Relaxed structures: Ga4AlP4Sb

In Ga4AlP4Sb, one Ga atom in 12 (site 4 of 4) was replaced by Si or Zn. All runs used one cell of 30 atoms, in which the atoms and the lattice relaxed.

Ga4AlP4Sb (Cm), relaxed in r2SCAN:
{"group": "Cm", "cell": {"a": 13.097, "b": 3.952, "c": 9.691, "beta": 119.52}, "sites": [["Al", "2a", 0.3046, 0.5, 0.2244], ["Ga", "2a", 0.0158, 0, 0.0029], ["Ga", "2a", 0.097, 0.5, 0.3947], ["Ga", "2a", 0.1849, 0, 0.7725], ["Ga", "2a", 0.3974, 0, 0.6048], ["P", "2a", 0.1047, 0.5, 0.1542], ["P", "2a", 0.1951, 0, 0.5368], ["P", "2a", 0.4038, 0, 0.3633], ["P", "2a", 0.4962, 0.5, 0.7462], ["Sb", "2a", 0.3006, 0.5, 0.9502]]}

Ga4AlP4Sb (Cm), relaxed in PBEsol:
{"group": "Cm", "cell": {"a": 13.058, "b": 3.941, "c": 9.664, "beta": 119.5}, "sites": [["Al", "2a", 0.3047, 0.5, 0.2249], ["Ga", "2a", 0.0161, 0, 0.003], ["Ga", "2a", 0.097, 0.5, 0.3945], ["Ga", "2a", 0.1846, 0, 0.7718], ["Ga", "2a", 0.3973, 0, 0.6052], ["P", "2a", 0.1043, 0.5, 0.1539], ["P", "2a", 0.1951, 0, 0.5361], ["P", "2a", 0.4042, 0, 0.3641], ["P", "2a", 0.4961, 0.5, 0.7462], ["Sb", "2a", 0.3006, 0.5, 0.9502]]}

Ga4AlP4Sb (Cm), relaxed in r2SCAN+SOC:
{"group": "Cm", "cell": {"a": 13.096, "b": 3.952, "c": 9.69, "beta": 119.52}, "sites": [["Al", "2a", 0.3046, 0.5, 0.2244], ["Ga", "2a", 0.0158, 0, 0.0029], ["Ga", "2a", 0.0971, 0.5, 0.3948], ["Ga", "2a", 0.1849, 0, 0.7725], ["Ga", "2a", 0.3974, 0, 0.6048], ["P", "2a", 0.1047, 0.5, 0.1542], ["P", "2a", 0.1951, 0, 0.5368], ["P", "2a", 0.4038, 0, 0.3633], ["P", "2a", 0.4962, 0.5, 0.7462], ["Sb", "2a", 0.3006, 0.5, 0.9502]]}

Si substituting for Ga (site 4 of 4) in Ga4AlP4Sb (Cm), 1 in 12, relaxed in r2SCAN:
30
Lattice="-6.5147 -5.9587 0.0183 -6.5147 5.9587 0.0183 4.7616 0 -8.3787" pbc="T T T"
Ga -1.566 -2.013 -8.303
Ga -8.086 0 -8.309
Ga -1.566 2.013 -8.303
P -1.101 -3.992 -7.063
P -1.101 3.992 -7.063
P -1.168 0 -7.009
Al -5.329 -1.998 -6.476
Al 1.14 0 -6.454
Al -5.329 1.998 -6.476
P -4.735 -3.974 -5.311
P -4.647 0 -5.31
P -4.735 3.974 -5.311
Ga -2.365 -3.981 -5.061
Ga -2.365 3.981 -5.061
Si -2.35 0 -5.039
P -1.795 -1.933 -3.923
P -8.264 0 -3.872
P -1.795 1.933 -3.923
Ga -5.975 -3.993 -3.288
Ga -5.962 0 -3.273
Ga -5.975 3.993 -3.288
P -5.387 -1.991 -2.105
P 1.159 0 -2.122
P -5.387 1.991 -2.105
Ga -3.048 -1.966 -1.916
Ga -9.522 0 -1.889
Ga -3.048 1.966 -1.916
Sb -8.874 -2.002 -0.422
Sb -2.395 0 -0.402
Sb -8.874 2.002 -0.422

Si substituting for Ga (site 4 of 4) in Ga4AlP4Sb (Cm), 1 in 12, relaxed in PBEsol:
30
Lattice="-6.4911 -5.946 0.0123 -6.4911 5.946 0.0123 4.7366 0 -8.3602" pbc="T T T"
Ga -1.56 -2.009 -8.287
Ga -8.064 0 -8.301
Ga -1.56 2.009 -8.287
P -1.107 -3.986 -7.053
P -1.107 3.986 -7.053
P -1.176 0 -7.005
Al -5.314 -1.992 -6.467
Al -5.314 1.992 -6.467
Al 1.126 0 -6.436
P -4.724 -3.964 -5.301
P -4.639 0 -5.301
P -4.724 3.964 -5.301
Ga -2.363 -3.971 -5.056
Ga -2.363 3.971 -5.056
Si -2.348 0 -5.035
P -1.788 -1.932 -3.923
P -8.234 0 -3.88
P -1.788 1.932 -3.923
Ga -5.958 -3.985 -3.282
Ga -5.941 0 -3.268
Ga -5.958 3.985 -3.282
P -5.372 -1.987 -2.106
P 1.153 0 -2.116
P -5.372 1.987 -2.106
Ga -3.039 -1.962 -1.923
Ga -9.486 0 -1.899
Ga -3.039 1.962 -1.923
Sb -8.839 -1.999 -0.432
Sb -2.391 0 -0.405
Sb -8.839 1.999 -0.432

Zn substituting for Ga (site 4 of 4) in Ga4AlP4Sb (Cm), 1 in 12, relaxed in r2SCAN:
30
Lattice="-6.5765 -5.8439 -0.0121 -6.5765 5.8439 -0.0121 4.7672 0 -8.4782" pbc="T T T"
Ga -1.583 -1.921 -8.462
Ga -8.173 0 -8.472
Ga -1.583 1.921 -8.462
P -1.172 -3.886 -7.175
P -1.163 0 -7.165
P -1.172 3.886 -7.175
Al -5.474 -1.928 -6.56
Al 1.103 0 -6.58
Al -5.474 1.928 -6.56
P -4.802 -3.896 -5.406
P -4.806 0 -5.395
P -4.802 3.896 -5.406
Zn -2.435 0 -5.153
Ga -2.419 -3.883 -5.131
Ga -2.419 3.883 -5.131
P -1.788 -1.944 -3.944
P -8.379 0 -3.941
P -1.788 1.944 -3.944
Ga -6.064 -3.882 -3.378
Ga -6.046 0 -3.393
Ga -6.064 3.882 -3.378
P -5.405 -1.945 -2.163
P 1.148 0 -2.153
P -5.405 1.945 -2.163
Ga -3.064 -1.96 -2.004
Ga -9.672 0 -1.996
Ga -3.064 1.96 -2.004
Sb -8.942 -1.941 -0.397
Sb -2.36 0 -0.408
Sb -8.942 1.941 -0.397

Zn substituting for Ga (site 4 of 4) in Ga4AlP4Sb (Cm), 1 in 12, relaxed in PBEsol:
30
Lattice="-6.5576 -5.8227 -0.0145 -6.5576 5.8227 -0.0145 4.7504 0 -8.4529" pbc="T T T"
Ga -8.151 0 -8.452
Ga -1.578 -1.913 -8.439
Ga -1.578 1.913 -8.439
P -1.176 -3.872 -7.157
P -1.176 3.872 -7.157
P -1.173 0 -7.137
Al 1.094 0 -6.559
Al -5.463 -1.92 -6.539
Al -5.463 1.92 -6.539
P -4.787 -3.882 -5.387
P -4.781 0 -5.373
P -4.787 3.882 -5.387
Ga -2.414 -3.868 -5.119
Zn -2.431 0 -5.14
Ga -2.414 3.868 -5.119
P -1.782 -1.928 -3.944
P -8.352 0 -3.938
P -1.782 1.928 -3.944
Ga -6.051 -3.868 -3.368
Ga -6.031 0 -3.383
Ga -6.051 3.868 -3.368
P -5.391 -1.938 -2.158
P -5.391 1.938 -2.158
P 1.141 0 -2.147
Ga -3.055 -1.954 -2.006
Ga -9.645 0 -1.997
Ga -3.055 1.954 -2.006
Sb -8.916 -1.936 -0.398
Sb -2.354 0 -0.408
Sb -8.916 1.936 -0.398

Zn substituting for Ga (site 4 of 4) in Ga4AlP4Sb (Cm), 1 in 12, relaxed in r2SCAN+SOC:
30
Lattice="-6.5726 -5.8469 -0.011 -6.5726 5.8469 -0.011 4.7659 0 -8.4783" pbc="T T T"
Ga -1.58 -1.922 -8.462
Ga -8.166 0 -8.47
Ga -1.58 1.922 -8.462
P -1.171 -3.888 -7.175
P -1.163 0 -7.166
P -1.171 3.888 -7.175
Al -5.469 -1.929 -6.558
Al 1.103 0 -6.58
Al -5.469 1.929 -6.558
P -4.799 -3.898 -5.406
P -4.803 0 -5.394
P -4.799 3.898 -5.406
Zn -2.431 0 -5.152
Ga -2.415 -3.885 -5.129
Ga -2.415 3.885 -5.129
P -1.787 -1.944 -3.943
P -8.374 0 -3.939
P -1.787 1.944 -3.943
Ga -6.06 -3.884 -3.376
Ga -6.041 0 -3.39
Ga -6.06 3.884 -3.376
P -5.402 -1.947 -2.162
P 1.147 0 -2.153
P -5.402 1.947 -2.162
Ga -3.06 -1.961 -2.001
Ga -9.664 0 -1.992
Ga -3.06 1.961 -2.001
Sb -8.938 -1.943 -0.396
Sb -2.36 0 -0.408
Sb -8.938 1.943 -0.396

Zn substituting for Ga (site 4 of 4) in Ga4AlP4Sb (Cm), 1 in 12, relaxed in HSE06:
30
Lattice="-6.5905 -5.8333 -0.0154 -6.5905 5.8333 -0.0154 4.7731 0 -8.5191" pbc="T T T"
Ga -1.581 -1.917 -8.51
Ga -8.186 0 -8.519
Ga -1.581 1.917 -8.51
P -1.179 -3.878 -7.211
P -1.163 0 -7.208
P -1.179 3.878 -7.211
Al -5.496 -1.924 -6.596
Al 1.101 0 -6.616
Al -5.496 1.924 -6.596
P -4.819 -3.889 -5.439
P -4.834 0 -5.425
P -4.819 3.889 -5.439
Ga -2.43 -3.875 -5.162
Zn -2.446 0 -5.189
Ga -2.43 3.875 -5.162
P -1.792 -1.946 -3.959
P -8.4 0 -3.965
P -1.792 1.946 -3.959
Ga -6.076 -3.873 -3.402
Ga -6.06 0 -3.414
Ga -6.076 3.873 -3.402
P -5.417 -1.943 -2.175
P 1.147 0 -2.162
P -5.417 1.943 -2.175
Ga -3.071 -1.96 -2.021
Ga -9.697 0 -2.022
Ga -3.071 1.96 -2.021
Sb -8.958 -1.933 -0.386
Sb -2.359 0 -0.397
Sb -8.958 1.933 -0.386
